Relaxed structures: Mg3Zn3S4Se2

The amount of P in Mg3Zn3S4Se2 was varied, by putting it in place of one S atom (site 3 of 4) in cells of 48 and 12 atoms. In each cell the atoms and the lattice relaxed.

Mg3Zn3S4Se2 (P3m1), relaxed in LDA (Quantum ESPRESSO):
{"group": "P3m1", "cell": {"a": 3.902, "c": 19.282}, "sites": [["Mg", "1b", "1/3", "2/3", 0.348], ["Mg", "1c", "2/3", "1/3", 0.1635], ["Mg", "1c", "2/3", "1/3", 0.8263], ["S", "1b", "1/3", "2/3", 0.5448], ["S", "1b", "1/3", "2/3", 0.8684], ["S", "1c", "2/3", "1/3", 0.3901], ["S", "1c", "2/3", "1/3", 0.7003], ["Se", "1b", "1/3", "2/3", 0.2165], ["Se", "1c", "2/3", "1/3", 0.0313], ["Zn", "1b", "1/3", "2/3", 0.6644], ["Zn", "1b", "1/3", "2/3", 0.9871], ["Zn", "1c", "2/3", "1/3", 0.5093]]}

Mg3Zn3S4Se2 (P3m1), relaxed in r2SCAN+rVV10 (our DFT code):
{"group": "P3m1", "cell": {"a": 3.956, "c": 19.469}, "sites": [["Mg", "1b", "1/3", "2/3", 0.3476], ["Mg", "1c", "2/3", "1/3", 0.1641], ["Mg", "1c", "2/3", "1/3", 0.8269], ["S", "1b", "1/3", "2/3", 0.5446], ["S", "1b", "1/3", "2/3", 0.8682], ["S", "1c", "2/3", "1/3", 0.3889], ["S", "1c", "2/3", "1/3", 0.701], ["Se", "1b", "1/3", "2/3", 0.2159], ["Se", "1c", "2/3", "1/3", 0.032], ["Zn", "1b", "1/3", "2/3", 0.6645], ["Zn", "1b", "1/3", "2/3", 0.9876], ["Zn", "1c", "2/3", "1/3", 0.5087]]}

Mg3Zn3S4Se2 (P3m1), relaxed in HSE12 (our DFT code):
{"group": "P3m1", "cell": {"a": 3.983, "c": 19.529}, "sites": [["Mg", "1b", "1/3", "2/3", 0.3474], ["Mg", "1c", "2/3", "1/3", 0.1646], ["Mg", "1c", "2/3", "1/3", 0.8274], ["S", "1b", "1/3", "2/3", 0.5443], ["S", "1b", "1/3", "2/3", 0.8679], ["S", "1c", "2/3", "1/3", 0.3878], ["S", "1c", "2/3", "1/3", 0.7015], ["Se", "1b", "1/3", "2/3", 0.2155], ["Se", "1c", "2/3", "1/3", 0.0323], ["Zn", "1b", "1/3", "2/3", 0.6649], ["Zn", "1b", "1/3", "2/3", 0.988], ["Zn", "1c", "2/3", "1/3", 0.5082]]}

P substituting for S (site 3 of 4) in Mg3Zn3S4Se2 (P3m1), 6.25% P, spin-polarized, relaxed in r2SCAN (our DFT code):
{"group": "P3m1", "cell": {"a": 7.933, "c": 19.606}, "sites": [["Mg", "1a", 0, 0, 0.3481], ["Mg", "1c", "2/3", "1/3", 0.1638], ["Mg", "1c", "2/3", "1/3", 0.8264], ["Mg", "3d", 0.1663, 0.3326, 0.1642], ["Mg", "3d", 0.167, 0.3341, 0.8277], ["Mg", "3d", 0.5006, 0.0013, 0.3465], ["P", "1a", 0, 0, 0.546], ["S", "1a", 0, 0, 0.8689], ["S", "1c", "2/3", "1/3", 0.3891], ["S", "1c", "2/3", "1/3", 0.7008], ["S", "3d", 0.0005, 0.5003, 0.5446], ["S", "3d", 0.1677, 0.3354, 0.7027], ["S", "3d", 0.1678, 0.3356, 0.3875], ["S", "3d", 0.5004, 0.0009, 0.8691], ["Se", "1a", 0, 0, 0.2163], ["Se", "1c", "2/3", "1/3", 0.0323], ["Se", "3d", 0.1666, 0.3332, 0.0324], ["Se", "3d", 0.5002, 0.0003, 0.2153], ["Zn", "1a", 0, 0, 0.6634], ["Zn", "1a", 0, 0, 0.9874], ["Zn", "1c", "2/3", "1/3", 0.5089], ["Zn", "3d", 0.002, 0.501, 0.6649], ["Zn", "3d", 0.1652, 0.3303, 0.507], ["Zn", "3d", 0.5001, 0.0002, 0.9877]]}

P substituting for S (site 3 of 4) in Mg3Zn3S4Se2 (P3m1), 6.25% P, spin-polarized, relaxed in PBEsol (our DFT code):
{"group": "P3m1", "cell": {"a": 7.89, "c": 19.565}, "sites": [["Mg", "1a", 0, 0, 0.3494], ["Mg", "1c", "2/3", "1/3", 0.1632], ["Mg", "1c", "2/3", "1/3", 0.8255], ["Mg", "3d", 0.1661, 0.3322, 0.1637], ["Mg", "3d", 0.1671, 0.3342, 0.827], ["Mg", "3d", 0.5008, 0.0015, 0.347], ["P", "1a", 0, 0, 0.546], ["S", "1a", 0, 0, 0.8688], ["S", "1c", "2/3", "1/3", 0.3905], ["S", "1c", "2/3", "1/3", 0.6999], ["S", "3d", 0.0007, 0.5004, 0.5448], ["S", "3d", 0.1677, 0.3353, 0.7019], ["S", "3d", 0.168, 0.3361, 0.3889], ["S", "3d", 0.5005, 0.001, 0.8691], ["Se", "1a", 0, 0, 0.2174], ["Se", "1c", "2/3", "1/3", 0.0316], ["Se", "3d", 0.1666, 0.3331, 0.0317], ["Se", "3d", 0.5001, 0.0003, 0.2158], ["Zn", "1a", 0, 0, 0.6632], ["Zn", "1a", 0, 0, 0.9867], ["Zn", "1c", "2/3", "1/3", 0.5098], ["Zn", "3d", 0.002, 0.501, 0.6646], ["Zn", "3d", 0.1646, 0.3293, 0.5078], ["Zn", "3d", 0.5001, 0.0002, 0.9871]]}

P substituting for S (site 3 of 4) in Mg3Zn3S4Se2 (P3m1), 6.25% P, spin-polarized, relaxed in r2SCAN+rVV10 (our DFT code):
{"group": "P3m1", "cell": {"a": 7.902, "c": 19.555}, "sites": [["Mg", "1a", 0, 0, 0.3482], ["Mg", "1c", "2/3", "1/3", 0.1636], ["Mg", "1c", "2/3", "1/3", 0.8262], ["Mg", "3d", 0.1662, 0.3325, 0.164], ["Mg", "3d", 0.167, 0.3341, 0.8276], ["Mg", "3d", 0.5007, 0.0014, 0.3464], ["P", "1a", 0, 0, 0.546], ["S", "1a", 0, 0, 0.8689], ["S", "1c", "2/3", "1/3", 0.3894], ["S", "1c", "2/3", "1/3", 0.7006], ["S", "3d", 0.0006, 0.5003, 0.5447], ["S", "3d", 0.1676, 0.3353, 0.7026], ["S", "3d", 0.1679, 0.3357, 0.3877], ["S", "3d", 0.5005, 0.0009, 0.8691], ["Se", "1a", 0, 0, 0.2165], ["Se", "1c", "2/3", "1/3", 0.0323], ["Se", "3d", 0.1666, 0.3332, 0.0324], ["Se", "3d", 0.5001, 0.0003, 0.2154], ["Zn", "1a", 0, 0, 0.6635], ["Zn", "1a", 0, 0, 0.9873], ["Zn", "1c", "2/3", "1/3", 0.5092], ["Zn", "3d", 0.002, 0.501, 0.6649], ["Zn", "3d", 0.1653, 0.3305, 0.5071], ["Zn", "3d", 0.5001, 0.0002, 0.9876]]}

P substituting for S (site 3 of 4) in Mg3Zn3S4Se2 (P3m1), 25% P, relaxed in r2SCAN (our DFT code):
12
Lattice="1.9743 -3.4196 0 -3.9486 0 0 0 0 -19.827" pbc="T T T"
Zn -1.974 -1.14 -19.588
S -1.974 -1.14 -17.267
Mg 0 -2.28 -16.434
S 0 -2.28 -13.985
Zn -1.974 -1.14 -13.203
P -1.974 -1.14 -10.859
Zn 0 -2.28 -9.988
S 0 -2.28 -7.648
Mg -1.974 -1.14 -6.819
Se -1.974 -1.14 -4.252
Mg 0 -2.28 -3.225
Se 0 -2.28 -0.649

P substituting for S (site 3 of 4) in Mg3Zn3S4Se2 (P3m1), 25% P, relaxed in PBEsol (our DFT code):
12
Lattice="1.9644 -3.4024 0 -3.9288 0 0 0 0 -19.7709" pbc="T T T"
Zn -1.964 -1.134 -19.521
S -1.964 -1.134 -17.216
Mg 0 -2.268 -16.37
S 0 -2.268 -13.924
Zn -1.964 -1.134 -13.16
P -1.964 -1.134 -10.829
Zn 0 -2.268 -9.981
S 0 -2.268 -7.656
Mg -1.964 -1.134 -6.818
Se -1.964 -1.134 -4.254
Mg 0 -2.268 -3.207
Se 0 -2.268 -0.632

P substituting for S (site 3 of 4) in Mg3Zn3S4Se2 (P3m1), 25% P, relaxed in LDA (Quantum ESPRESSO):
12
Lattice="1.9404 -3.3609 0 -3.8809 0 0 0 0 -19.5698" pbc="T T T"
Zn -1.94 -1.12 -19.322
S -1.94 -1.12 -17.042
Mg 0 -2.241 -16.2
S 0 -2.241 -13.78
Zn -1.94 -1.12 -13.025
P -1.94 -1.12 -10.719
Zn 0 -2.241 -9.883
S 0 -2.241 -7.584
Mg -1.94 -1.12 -6.746
Se -1.94 -1.12 -4.213
Mg 0 -2.241 -3.171
Se 0 -2.241 -0.626

P substituting for S (site 3 of 4) in Mg3Zn3S4Se2 (P3m1), 25% P, relaxed in r2SCAN+rVV10 (our DFT code):
12
Lattice="1.966 -3.4051 0 -3.9319 0 0 0 0 -19.7836" pbc="T T T"
Zn -1.966 -1.135 -19.543
S -1.966 -1.135 -17.23
Mg 0 -2.27 -16.394
S 0 -2.27 -13.953
Zn -1.966 -1.135 -13.174
P -1.966 -1.135 -10.837
Zn 0 -2.27 -9.968
S 0 -2.27 -7.637
Mg -1.966 -1.135 -6.804
Se -1.966 -1.135 -4.246
Mg 0 -2.27 -3.214
Se 0 -2.27 -0.648
